Relaxed structures: Ge2SiN4

In Ge2SiN4, one Ge atom in 8 was replaced by Ga, In or Sb. All runs used one cell of 28 atoms, in which the atoms and the lattice relaxed.

In substituting for Ge in Ge2SiN4 (I-42d), 1 in 8, spin-polarized, relaxed in r2SCAN (VASP):
28
Lattice="-0.0315 0 6.6446 -6.7912 0 0.0322 0 -6.8508 0" pbc="T T T"
N -2.005 -6.713 0.621
N -4.83 -0.123 0.7
Ge -0.998 -5.178 0.84
Ge -5.879 -1.656 0.844
N -4.818 -3.139 0.851
N -2.004 -3.608 0.979
Si -3.366 -0.039 1.678
N -0.043 -5.507 2.332
N -0.17 -1.499 2.344
In -5.105 -4.377 2.516
Ge -1.71 -2.566 2.5
N -3.376 -5.507 2.668
N -3.249 -1.499 2.655
Si -0.054 -0.039 3.322
N -1.415 -3.608 4.021
Ge -2.421 -5.178 4.16
N -5.393 -3.139 4.181
Ge -4.332 -1.656 4.187
N -5.38 -0.123 4.332
N -1.415 -6.713 4.379
Si -6.813 -3.379 5.102
N -3.586 -4.845 5.611
N -3.207 -1.961 5.605
Ge -5.121 -5.897 5.838
Ge -1.725 -0.927 5.822
N -0.243 -1.961 6.039
N -6.656 -4.845 6.066
Si -3.428 -3.379 6.575

Sb substituting for Ge in Ge2SiN4 (I-42d), 1 in 8, relaxed in r2SCAN (VASP):
28
Lattice="-0.0042 0 6.6224 -6.842 0 0.0042 0 -6.8313 0" pbc="T T T"
N -2.009 -6.707 0.602
N -4.862 -0.107 0.706
Ge -1.027 -5.158 0.802
Ge -5.928 -1.647 0.826
N -4.845 -3.139 0.893
N -2.009 -3.578 0.953
Si -3.362 -0.054 1.651
N -0.099 -5.463 2.34
N -0.183 -1.48 2.32
Sb -5.133 -4.418 2.487
Ge -1.712 -2.545 2.484
N -3.326 -5.463 2.628
N -3.241 -1.48 2.649
Si -0.062 -0.054 3.318
N -1.415 -3.578 4.016
N -5.421 -3.139 4.08
Ge -4.338 -1.647 4.147
Ge -2.398 -5.158 4.167
N -5.404 -0.107 4.267
N -1.415 -6.707 4.367
Si -6.844 -3.381 5.038
N -3.59 -4.838 5.592
N -3.243 -1.954 5.596
Ge -5.135 -5.876 5.798
Ge -1.714 -0.957 5.796
N -6.681 -4.838 6.004
N -0.185 -1.954 5.996
Si -3.426 -3.381 6.558
